Computed properties of AgInSO5 (C2/c)

The starting structure is a calculated one from the Alexandria database (agm005064937).

Method
Our DFT code relaxed the cell in r2SCAN, with our DFT code's soft PAW datasets, plane waves to 500 eV, Gaussian smearing of 0.02 eV. That geometry also served for G0W0@PBE (VASP). A copy was also relaxed with PBEsol (our DFT code).

Computing times, on virtual CPUs of a shared AMD EPYC server
Method | k-points | One run
r2SCAN (our DFT code) | 5×5×4 | 72 s on 1 CPU
PBEsol (our DFT code) | 5×5×4 | 41 s on 1 CPU
r2SCAN+D3(BJ)-ATM (our DFT code) | 5×5×4 | 46 s on 1 CPU
PBE0 (VASP) | 3×3×2 | not given
HSE06 (VASP) | 3×3×2 | not given
G0W0@PBE (VASP) | 3×3×2 | not given
evGW0@r2SCAN (VASP) | 2×2×2 | not given
One run is the wall time to compute the 16-atom cell from scratch, at fixed geometry with those k-points, plus any analysis of its bands, orbitals and charges, which differs between methods.

The G0W0@PBE gap is rough, as its basis and k-mesh aren't fully converged. The formation energy's elemental references include the S8 molecule.

Properties
Band gap (eV): r2SCAN gives 2.17, G0W0@PBE gives 3.85, PBEsol gives 1.55
Formation energy (eV/atom): r2SCAN gives −1.331, PBEsol gives −1.209
Volume per atom (Å³): r2SCAN gives 13.32, PBEsol gives 13.32
Mean static permittivity: r2SCAN gives 12.1

In r2SCAN the gap is indirect; the valence edge is mainly Ag d and O p. The self-consistent evGW0@r2SCAN in the program VASP gives a band gap of 4.37 eV.

Stability
At 0 K, r2SCAN finds a vibration that is very soft or unstable.

Structure
The crystal is monoclinic (C2/c). Its primitive cell in fractional coordinates:
a, b, c = 5.776, 5.776, 7.27 Å; α, β, γ = 105.93°, 105.93°, 102.3°
O 0.9114 0.0886 0.75
O 0.0886 0.9114 0.25
O 0.8572 0.3208 0.1418
O 0.1428 0.6792 0.8582
O 0.6792 0.1428 0.3582
O 0.3208 0.8572 0.6418
O 0.7366 0.5851 0.3998
O 0.2633 0.4149 0.6002
O 0.4149 0.2633 0.1002
O 0.5851 0.7366 0.8998
S 0.3262 0.6738 0.75
S 0.6738 0.3262 0.25
Ag 0.6675 0.3325 0.75
Ag 0.3325 0.6675 0.25
In 0 0 0.5
In 0 0 0